Relaxed structures: Cd3ZnSe2Te2

A uniaxial stress strained Cd3ZnSe2Te2 along [001]. Positive strain is tensile. Indices refer to the conventional cell of the ordered crystal (Cm). The atoms and the rest of the lattice relaxed, so that the only stress is the imposed one.

Cd3ZnSe2Te2 (Cm), relaxed in r2SCAN (VASP):
{"group": "Cm", "cell": {"a": 14.593, "b": 4.394, "c": 7.65, "beta": 100.3}, "sites": [["Cd", "2a", 0.0129, 0.5, 0.5228], ["Cd", "2a", 0.2444, 0.5, 0.2639], ["Cd", "2a", 0.4886, 0.5, 0.9789], ["Se", "2a", 0.1985, 0.5, 0.5871], ["Se", "2a", 0.4251, 0, 0.8009], ["Te", "2a", 0.1852, 0, 0.0396], ["Te", "2a", 0.441, 0.5, 0.3176], ["Zn", "2a", 0.2542, 0, 0.7393]]}

Cd3ZnSe2Te2 (Cm), relaxed in LDA (CP2K):
{"group": "Cm", "cell": {"a": 14.359, "b": 4.325, "c": 7.53, "beta": 100.23}, "sites": [["Cd", "2a", 0.0128, 0.5, 0.5225], ["Cd", "2a", 0.244, 0.5, 0.2648], ["Cd", "2a", 0.4892, 0.5, 0.9785], ["Se", "2a", 0.1983, 0.5, 0.5878], ["Se", "2a", 0.4253, 0, 0.8008], ["Te", "2a", 0.1857, 0, 0.04], ["Te", "2a", 0.4407, 0.5, 0.3171], ["Zn", "2a", 0.2539, 0, 0.7383]]}

Cd3ZnSe2Te2 (Cm), -1% uniaxial strain along [001], relaxed in r2SCAN (VASP):
{"group": "Cm", "cell": {"a": 14.636, "b": 4.415, "c": 7.574, "beta": 100.55}, "sites": [["Cd", "2a", 0.0115, 0, 0.022], ["Cd", "2a", 0.2553, 0, 0.7369], ["Cd", "2a", 0.4865, 0, 0.4774], ["Se", "2a", 0.0752, 0.5, 0.1989], ["Se", "2a", 0.3015, 0, 0.4122], ["Te", "2a", 0.0592, 0, 0.6813], ["Te", "2a", 0.3153, 0.5, 0.9602], ["Zn", "2a", 0.2456, 0.5, 0.2611]]}

Cd3ZnSe2Te2 (Cm), -1% uniaxial strain along [001], relaxed in PBE (VASP):
{"group": "Cm", "cell": {"a": 14.783, "b": 4.462, "c": 7.653, "beta": 100.42}, "sites": [["Cd", "2a", 0.0109, 0, 0.0216], ["Cd", "2a", 0.2551, 0, 0.7368], ["Cd", "2a", 0.4872, 0, 0.4794], ["Se", "2a", 0.0746, 0.5, 0.1986], ["Se", "2a", 0.3022, 0, 0.4127], ["Te", "2a", 0.0594, 0, 0.682], ["Te", "2a", 0.315, 0.5, 0.9587], ["Zn", "2a", 0.2456, 0.5, 0.2602]]}

Cd3ZnSe2Te2 (Cm), -1% uniaxial strain along [001], relaxed in LDA (CP2K):
{"group": "Cm", "cell": {"a": 14.403, "b": 4.345, "c": 7.454, "beta": 100.47}, "sites": [["Cd", "2a", 0.011, 0, 0.0226], ["Cd", "2a", 0.2557, 0, 0.7356], ["Cd", "2a", 0.4865, 0, 0.4781], ["Se", "2a", 0.0749, 0.5, 0.1992], ["Se", "2a", 0.3016, 0, 0.411], ["Te", "2a", 0.0596, 0, 0.6821], ["Te", "2a", 0.3149, 0.5, 0.9596], ["Zn", "2a", 0.2458, 0.5, 0.2617]]}

Cd3ZnSe2Te2 (Cm), -2% uniaxial strain along [001], relaxed in r2SCAN (VASP):
{"group": "Cm", "cell": {"a": 14.678, "b": 4.437, "c": 7.498, "beta": 100.83}, "sites": [["Cd", "2a", 0.0117, 0, 0.0234], ["Cd", "2a", 0.255, 0, 0.7373], ["Cd", "2a", 0.4858, 0, 0.4781], ["Se", "2a", 0.0755, 0.5, 0.1991], ["Se", "2a", 0.3014, 0, 0.411], ["Te", "2a", 0.0593, 0, 0.6805], ["Te", "2a", 0.3158, 0.5, 0.9597], ["Zn", "2a", 0.2455, 0.5, 0.2609]]}

Cd3ZnSe2Te2 (Cm), -2% uniaxial strain along [001], relaxed in PBE (VASP):
{"group": "Cm", "cell": {"a": 14.824, "b": 4.483, "c": 7.575, "beta": 100.66}, "sites": [["Cd", "2a", 0.011, 0, 0.0225], ["Cd", "2a", 0.2549, 0, 0.7374], ["Cd", "2a", 0.4866, 0, 0.4799], ["Se", "2a", 0.0748, 0.5, 0.1985], ["Se", "2a", 0.3021, 0, 0.4117], ["Te", "2a", 0.0597, 0, 0.681], ["Te", "2a", 0.3155, 0.5, 0.9586], ["Zn", "2a", 0.2453, 0.5, 0.2604]]}

Cd3ZnSe2Te2 (Cm), -2% uniaxial strain along [001], relaxed in LDA (CP2K):
{"group": "Cm", "cell": {"a": 14.445, "b": 4.366, "c": 7.379, "beta": 100.73}, "sites": [["Cd", "2a", 0.0111, 0, 0.0237], ["Cd", "2a", 0.2555, 0, 0.7363], ["Cd", "2a", 0.4859, 0, 0.4786], ["Se", "2a", 0.0752, 0.5, 0.1992], ["Se", "2a", 0.3015, 0, 0.4099], ["Te", "2a", 0.0598, 0, 0.6811], ["Te", "2a", 0.3154, 0.5, 0.9594], ["Zn", "2a", 0.2456, 0.5, 0.2619]]}

Cd3ZnSe2Te2 (Cm), -3% uniaxial strain along [001], relaxed in r2SCAN (VASP):
{"group": "Cm", "cell": {"a": 14.72, "b": 4.46, "c": 7.422, "beta": 101.14}, "sites": [["Cd", "2a", 0.0119, 0, 0.025], ["Cd", "2a", 0.2547, 0, 0.7377], ["Cd", "2a", 0.4851, 0, 0.4789], ["Se", "2a", 0.0758, 0.5, 0.1994], ["Se", "2a", 0.3012, 0, 0.4097], ["Te", "2a", 0.0595, 0, 0.6798], ["Te", "2a", 0.3163, 0.5, 0.9591], ["Zn", "2a", 0.2453, 0.5, 0.2605]]}

Cd3ZnSe2Te2 (Cm), -3% uniaxial strain along [001], relaxed in PBE (VASP):
{"group": "Cm", "cell": {"a": 14.864, "b": 4.505, "c": 7.498, "beta": 100.91}, "sites": [["Cd", "2a", 0.0112, 0, 0.0235], ["Cd", "2a", 0.2548, 0, 0.7381], ["Cd", "2a", 0.486, 0, 0.4804], ["Se", "2a", 0.075, 0.5, 0.1984], ["Se", "2a", 0.302, 0, 0.4107], ["Te", "2a", 0.0599, 0, 0.68], ["Te", "2a", 0.316, 0.5, 0.9583], ["Zn", "2a", 0.2451, 0.5, 0.2605]]}

Cd3ZnSe2Te2 (Cm), -3% uniaxial strain along [001], relaxed in LDA (CP2K):
{"group": "Cm", "cell": {"a": 14.486, "b": 4.389, "c": 7.304, "beta": 101.02}, "sites": [["Cd", "2a", 0.0113, 0, 0.025], ["Cd", "2a", 0.2553, 0, 0.7369], ["Cd", "2a", 0.4852, 0, 0.4792], ["Se", "2a", 0.0754, 0.5, 0.1992], ["Se", "2a", 0.3014, 0, 0.4086], ["Te", "2a", 0.06, 0, 0.6802], ["Te", "2a", 0.3159, 0.5, 0.959], ["Zn", "2a", 0.2453, 0.5, 0.2619]]}

Cd3ZnSe2Te2 (Cm), -3% uniaxial strain along [001], other dimensions held, relaxed in r2SCAN (VASP):
{"group": "Cm", "cell": {"a": 14.581, "b": 4.395, "c": 7.421, "beta": 100.0}, "sites": [["Cd", "2a", 0.0117, 0, 0.0245], ["Cd", "2a", 0.2549, 0, 0.7377], ["Cd", "2a", 0.4848, 0, 0.479], ["Se", "2a", 0.0759, 0.5, 0.1991], ["Se", "2a", 0.3012, 0, 0.4095], ["Te", "2a", 0.0597, 0, 0.6799], ["Te", "2a", 0.3163, 0.5, 0.959], ["Zn", "2a", 0.2454, 0.5, 0.2613]]}

Cd3ZnSe2Te2 (Cm), -3% uniaxial strain along [001], other dimensions held, relaxed in PBE (VASP):
{"group": "Cm", "cell": {"a": 14.727, "b": 4.442, "c": 7.498, "beta": 99.9}, "sites": [["Cd", "2a", 0.0111, 0, 0.0236], ["Cd", "2a", 0.2548, 0, 0.7379], ["Cd", "2a", 0.4857, 0, 0.4806], ["Se", "2a", 0.0752, 0.5, 0.1985], ["Se", "2a", 0.3019, 0, 0.4103], ["Te", "2a", 0.0599, 0, 0.6803], ["Te", "2a", 0.316, 0.5, 0.958], ["Zn", "2a", 0.2453, 0.5, 0.2609]]}

Cd3ZnSe2Te2 (Cm), -3% uniaxial strain along [001], other dimensions held, relaxed in LDA (CP2K):
{"group": "Cm", "cell": {"a": 14.346, "b": 4.325, "c": 7.304, "beta": 99.93}, "sites": [["Cd", "2a", 0.0112, 0, 0.0249], ["Cd", "2a", 0.2554, 0, 0.7366], ["Cd", "2a", 0.4849, 0, 0.4794], ["Se", "2a", 0.0756, 0.5, 0.1992], ["Se", "2a", 0.3014, 0, 0.4083], ["Te", "2a", 0.0601, 0, 0.6805], ["Te", "2a", 0.3159, 0.5, 0.9587], ["Zn", "2a", 0.2455, 0.5, 0.2624]]}
